Monoclinic Zr2TiC2 from first principles

The starting structure is a calculated one from the Alexandria database (agm005817629).

How was it computed?
Structure relaxed by r2SCAN in our DFT code. Also run on that structure: the hybrid HSE06 (our DFT code). Relaxed separately: PBEsol (our DFT code).

Computing times, on virtual CPUs of a shared AMD EPYC server
Method | k-points | One run
r2SCAN (our DFT code) | 7×7×5 | 63 s on 1 CPU
r2SCAN (VASP) | 7×7×5 | not given
PBEsol (our DFT code) | 7×7×5 | 55 s on 1 CPU
r2SCAN+SOC (our DFT code) | 7×7×5 | 74 s on 2 CPUs
HSE06 (our DFT code) | 7×7×5 | 47 s on 6 CPUs
HSE12s (our DFT code) | 7×7×5 | 60 s on 6 CPUs
PBEsol+DMFT (w2dynamics) | 8×8×6 | not given
One run is the wall time to compute the 10-atom cell from scratch, at fixed geometry with those k-points, plus any analysis of its bands, orbitals and charges, which differs between methods. DMFT's k-points and times are for primitive cells, which can have fewer atoms, and one run covers its bands and all the iterations of its loop.

The formation energy's elemental references include diamond-cubic C. HSE06 tends to make a metal's bands too wide and its moments too large, so a GGA is often nearer to measurement. The density of states is a broadened average over interpolated bands, and can be 20% or more from the value at the Fermi level itself.

Where are the atoms?
{"space_group": "C2/m (No. 12)", "abc_angstrom": [10.412, 4.702, 6.445], "angles": [90, 112.7, 90], "sites": [["C", "4i", 0.1717, 0, 0.0911], ["C", "4i", 0.5037, 0, 0.2654], ["Ti", "4i", 0.3478, 0, 0.4032], ["Zr", "4i", 0.0168, 0, 0.2515], ["Zr", "4i", 0.6685, 0, 0.0872]]}

What does the calculation predict?
Property | Method and value
Formation energy (eV/atom) | r2SCAN gives −0.880, PBEsol gives −0.779
Volume per atom (Å³) | r2SCAN gives 14.55, PBEsol gives 14.18
Bulk modulus (GPa) | PBEsol gives 177
Density of states at E_F (states/eV per atom) | r2SCAN gives 0.38, HSE06 gives 0.28, PBEsol gives 0.42
Shear modulus (GPa) | PBEsol gives 120
Debye temperature from elasticity (K) | PBEsol gives 610

It has no band gap in r2SCAN, and the states at the Fermi level are mainly Zr d and Ti d. It has none in HSE06 or HSE12s either. Dynamical mean-field theory (PBEsol+DMFT in w2dynamics; U = 3.7 eV and J = 0.57 eV on Ti d) describes the paramagnet at 600 K. Such results depend on U and J. The paramagnet is a Fermi liquid. It has a mass enhancement of 1.1 and no large unscreened d moment.

What is known of its stability?
At 0 K, PBEsol finds no imaginary vibration at the zone centre.